Relaxed structures: Sr2ZrAlO6

In Sr2ZrAlO6, one Zr atom in 4 was replaced by V, Mo or Sn. All runs used one cell of 40 atoms, in which the atoms and the lattice relaxed.

Sr2ZrAlO6 (Fm-3m), relaxed in HSE12s:
{"group": "Fm-3m", "cell": {"a": 7.884}, "sites": [["Al", "4a", 0, 0, 0], ["O", "24e", 0, 0, 0.2391], ["Sr", "8c", 0.25, 0.25, 0.25], ["Zr", "4b", 0, 0, 0.5]]}

V substituting for Zr in Sr2ZrAlO6 (Fm-3m), 1 in 4, relaxed in r2SCAN:
{"group": "Pm-3m", "cell": {"a": 7.857}, "sites": [["Al", "1a", 0, 0, 0], ["Al", "3c", 0, 0.5, 0.5], ["O", "6e", 0, 0, 0.2391], ["O", "6f", 0.2592, 0.5, 0.5], ["O", "12h", 0, 0.264, 0.5], ["Sr", "8g", 0.2545, 0.2545, 0.2545], ["V", "1b", 0.5, 0.5, 0.5], ["Zr", "3d", 0, 0, 0.5]]}

V substituting for Zr in Sr2ZrAlO6 (Fm-3m), 1 in 4, relaxed in PBEsol:
{"group": "Pm-3m", "cell": {"a": 7.831}, "sites": [["Al", "1a", 0, 0, 0], ["Al", "3c", 0, 0.5, 0.5], ["O", "6e", 0, 0, 0.2394], ["O", "6f", 0.2589, 0.5, 0.5], ["O", "12h", 0, 0.2635, 0.5], ["Sr", "8g", 0.2544, 0.2544, 0.2544], ["V", "1b", 0.5, 0.5, 0.5], ["Zr", "3d", 0, 0, 0.5]]}

V substituting for Zr in Sr2ZrAlO6 (Fm-3m), 1 in 4, relaxed in HSE06:
{"group": "Pm-3m", "cell": {"a": 7.843}, "sites": [["Al", "1a", 0, 0, 0], ["Al", "3c", 0, 0.5, 0.5], ["O", "6e", 0, 0, 0.2395], ["O", "6f", 0.2604, 0.5, 0.5], ["O", "12h", 0, 0.2636, 0.5], ["Sr", "8g", 0.257, 0.257, 0.257], ["V", "1b", 0.5, 0.5, 0.5], ["Zr", "3d", 0, 0, 0.5]]}

V substituting for Zr in Sr2ZrAlO6 (Fm-3m), 1 in 4, relaxed in HSE12s:
{"group": "Pm-3m", "cell": {"a": 7.808}, "sites": [["Al", "1a", 0, 0, 0], ["Al", "3c", 0, 0.5, 0.5], ["O", "6e", 0, 0, 0.2393], ["O", "6f", 0.261, 0.5, 0.5], ["O", "12h", 0, 0.2638, 0.5], ["Sr", "8g", 0.2567, 0.2567, 0.2567], ["V", "1b", 0.5, 0.5, 0.5], ["Zr", "3d", 0, 0, 0.5]]}

Mo substituting for Zr in Sr2ZrAlO6 (Fm-3m), 1 in 4, relaxed in r2SCAN:
40
Lattice="-5.5714 -5.5716 -0.0002 -5.5714 5.5715 0.0004 0.0001 -0.0004 -7.88" pbc="T T T"
Zr -2.791 -2.783 -7.874
O -4.275 -1.328 -7.859
O -1.352 -1.316 -7.857
Al -5.577 0.002 -7.874
Al -0.006 0.002 -7.874
Zr -2.791 2.788 -7.874
O -4.259 4.227 -7.866
O -6.908 -1.3 -7.835
O -5.571 -5.552 -5.99
Sr -5.576 -2.781 -5.904
Sr -8.361 0.002 -5.903
O -5.559 0.042 -5.854
Sr -2.791 0.002 -5.904
Sr -5.577 2.787 -5.902
O -8.365 2.766 -5.796
O -2.813 2.756 -5.796
O -6.899 -1.389 -3.974
O -7.013 4.072 -3.951
O -4.141 -4.067 -3.917
Al -2.791 -2.783 -3.934
O -9.646 -1.434 -3.942
O -4.185 -1.32 -3.948
Mo -5.577 0.003 -3.934
Zr -0.006 0.003 -3.934
O -6.969 1.325 -3.919
O -4.255 1.395 -3.894
O -1.508 1.439 -3.926
Al -2.791 2.788 -3.934
O -8.341 -2.751 -2.072
O -2.789 -2.761 -2.072
Sr -5.577 -2.782 -1.966
Sr -8.363 0.003 -1.964
O -5.595 -0.036 -2.014
Sr -2.793 0.003 -1.965
Sr -5.578 2.787 -1.964
O -5.584 5.557 -1.878
O -6.896 -4.222 -0.002
O -9.802 1.321 -0.011
O -6.879 1.333 -0.008
O -4.246 1.305 -0.033

Mo substituting for Zr in Sr2ZrAlO6 (Fm-3m), 1 in 4, relaxed in PBEsol:
40
Lattice="-5.5507 -5.5486 -0.0008 -5.5553 5.5532 0.0048 0.0028 -0.004 -7.8552" pbc="T T T"
O -6.847 -4.184 -7.839
Zr -2.778 -2.776 -7.85
O -1.368 -1.293 -7.799
Al -5.556 0.001 -7.847
Al -0.003 -0.001 -7.849
O -6.834 1.354 -7.822
Zr -2.781 2.775 -7.847
O -6.907 -1.276 -7.735
O -11.067 0.034 -5.964
Sr -5.548 -2.776 -5.895
Sr -8.334 -0.001 -5.882
Sr -2.776 -0.004 -5.887
Sr -5.556 2.774 -5.878
O -2.835 -2.79 -5.782
O -5.457 0.067 -5.835
O -2.869 2.707 -5.779
O -6.826 -1.432 -4.034
O -6.941 4.013 -3.969
O -4.174 -4.007 -3.871
Al -2.78 -2.774 -3.922
O -9.567 -1.376 -3.912
O -4.12 -1.268 -3.891
Mo -5.557 0.003 -3.92
Zr -0.004 0.001 -3.922
O -6.995 1.274 -3.948
O -1.548 1.382 -3.927
Al -2.782 2.777 -3.919
O -4.288 1.438 -3.805
O -8.246 -2.7 -2.06
O -8.279 2.796 -2.057
Sr -5.558 -2.768 -1.961
O -5.658 -0.061 -2.004
Sr -8.338 0.01 -1.952
Sr -2.781 0.007 -1.957
O -0.047 -0.027 -1.875
Sr -5.566 2.783 -1.944
O -4.208 1.283 -0.104
O -4.281 -1.347 -0.018
O -9.746 1.299 -0.04
O -4.267 4.19 0

Sn substituting for Zr in Sr2ZrAlO6 (Fm-3m), 1 in 4, relaxed in r2SCAN:
{"group": "Pm-3m", "cell": {"a": 7.915}, "sites": [["Al", "1a", 0, 0, 0], ["Al", "3c", 0, 0.5, 0.5], ["O", "6e", 0, 0, 0.2388], ["O", "6f", 0.2423, 0.5, 0.5], ["O", "12h", 0, 0.2618, 0.5], ["Sn", "1b", 0.5, 0.5, 0.5], ["Sr", "8g", 0.2519, 0.2519, 0.2519], ["Zr", "3d", 0, 0, 0.5]]}

Sn substituting for Zr in Sr2ZrAlO6 (Fm-3m), 1 in 4, relaxed in PBEsol:
{"group": "Pm-3m", "cell": {"a": 7.893}, "sites": [["Al", "1a", 0, 0, 0], ["Al", "3c", 0, 0.5, 0.5], ["O", "6e", 0, 0, 0.2392], ["O", "6f", 0.2418, 0.5, 0.5], ["O", "12h", 0, 0.2614, 0.5], ["Sn", "1b", 0.5, 0.5, 0.5], ["Sr", "8g", 0.2516, 0.2516, 0.2516], ["Zr", "3d", 0, 0, 0.5]]}

Sn substituting for Zr in Sr2ZrAlO6 (Fm-3m), 1 in 4, relaxed in HSE06:
{"group": "Pm-3m", "cell": {"a": 7.903}, "sites": [["Al", "1a", 0, 0, 0], ["Al", "3c", 0, 0.5, 0.5], ["O", "6e", 0, 0, 0.2392], ["O", "6f", 0.2426, 0.5, 0.5], ["O", "12h", 0, 0.2613, 0.5], ["Sn", "1b", 0.5, 0.5, 0.5], ["Sr", "8g", 0.2534, 0.2534, 0.2534], ["Zr", "3d", 0, 0, 0.5]]}

Sn substituting for Zr in Sr2ZrAlO6 (Fm-3m), 1 in 4, relaxed in HSE12s:
{"group": "Pm-3m", "cell": {"a": 7.867}, "sites": [["Al", "1a", 0, 0, 0], ["Al", "3c", 0, 0.5, 0.5], ["O", "6e", 0, 0, 0.239], ["O", "6f", 0.2428, 0.5, 0.5], ["O", "12h", 0, 0.2615, 0.5], ["Sn", "1b", 0.5, 0.5, 0.5], ["Sr", "8g", 0.2537, 0.2537, 0.2537], ["Zr", "3d", 0, 0, 0.5]]}
